Relaxed structures: Pd5CdSe

In Pd5CdSe, one Cd atom in 4 was replaced by Mg, Al or Co. All runs used one cell of 28 atoms, in which the atoms and the lattice relaxed.

Mg substituting for Cd in Pd5CdSe (P4/mmm), 1 in 4, relaxed in PBE (VASP):
{"group": "I4/mmm", "cell": {"a": 8.115, "c": 14.229}, "sites": [["Cd", "2b", 0, 0, 0.5], ["Cd", "4c", 0, 0.5, 0], ["Mg", "2a", 0, 0, 0], ["Pd", "8h", 0.2477, 0.2477, 0], ["Pd", "16n", 0, 0.2473, 0.1412], ["Pd", "16n", 0, 0.2505, 0.3577], ["Se", "8f", 0.25, 0.25, 0.25]]}

Al substituting for Cd in Pd5CdSe (P4/mmm), 1 in 4, relaxed in PBE (VASP):
{"group": "I4/mmm", "cell": {"a": 8.112, "c": 14.164}, "sites": [["Al", "2a", 0, 0, 0], ["Cd", "2b", 0, 0, 0.5], ["Cd", "4c", 0, 0.5, 0], ["Pd", "8h", 0.2445, 0.2445, 0], ["Pd", "16n", 0, 0.2436, 0.1394], ["Pd", "16n", 0, 0.2514, 0.3582], ["Se", "8f", 0.25, 0.25, 0.25]]}

Co substituting for Cd in Pd5CdSe (P4/mmm), 1 in 4, spin-polarized, relaxed in PBE (VASP):
{"group": "I4/mmm", "cell": {"a": 8.093, "c": 14.204}, "sites": [["Cd", "2a", 0, 0, 0], ["Cd", "4c", 0, 0.5, 0], ["Co", "2b", 0, 0, 0.5], ["Pd", "8h", 0.244, 0.244, 0.5], ["Pd", "16n", 0, 0.2429, 0.3606], ["Pd", "16n", 0, 0.2516, 0.1419], ["Se", "8f", 0.25, 0.25, 0.25]]}
